Relaxed structures: VGeSi

In VGeSi, every Si atom was replaced by Al, Ga or Sn. Each began in the structure of VGeSi, and the atoms and the lattice relaxed within its symmetry.

VGeSi (Fdd2), relaxed in AM05 (SIESTA):
{"group": "Fdd2", "cell": {"a": 4.635, "b": 8.518, "c": 8.104}, "sites": [["Ge", "8a", 0, 0, 0.4128], ["Si", "8a", 0, 0, 0.0858], ["V", "8a", 0, 0, 0.7514]]}

VGeAl (Fdd2), relaxed in AM05 (SIESTA):
{"group": "Fdd2", "cell": {"a": 4.834, "b": 8.645, "c": 8.189}, "sites": [["Al", "8a", 0, 0, 0.0812], ["Ge", "8a", 0, 0, 0.4205], ["V", "8a", 0, 0, 0.7483]]}

VGeGa (Fdd2), relaxed in AM05 (SIESTA):
{"group": "Fdd2", "cell": {"a": 4.868, "b": 8.58, "c": 8.254}, "sites": [["Ga", "8a", 0, 0, 0.0793], ["Ge", "8a", 0, 0, 0.4215], ["V", "8a", 0, 0, 0.7492]]}

VGeSn (Fdd2), spin-polarized, relaxed in AM05 (SIESTA):
{"group": "Fdd2", "cell": {"a": 5.169, "b": 9.035, "c": 8.724}, "sites": [["Ge", "8a", 0, 0, 0.4289], ["Sn", "8a", 0, 0, 0.0798], ["V", "8a", 0, 0, 0.7413]]}

VGeGa (Fdd2), held on the lattice of VGeSi, relaxed in PBEsol (Quantum ESPRESSO):
{"group": "Fdd2", "cell": {"a": 4.631, "b": 8.484, "c": 8.143}, "sites": [["Ga", "8a", 0, 0, 0.0809], ["Ge", "8a", 0, 0, 0.4196], ["V", "8a", 0, 0, 0.7495]]}

VGeGa (Fdd2), held on the lattice of VGeSi, relaxed in AM05 (SIESTA):
{"group": "Fdd2", "cell": {"a": 4.635, "b": 8.518, "c": 8.104}, "sites": [["Ga", "8a", 0, 0, 0.0813], ["Ge", "8a", 0, 0, 0.419], ["V", "8a", 0, 0, 0.7497]]}
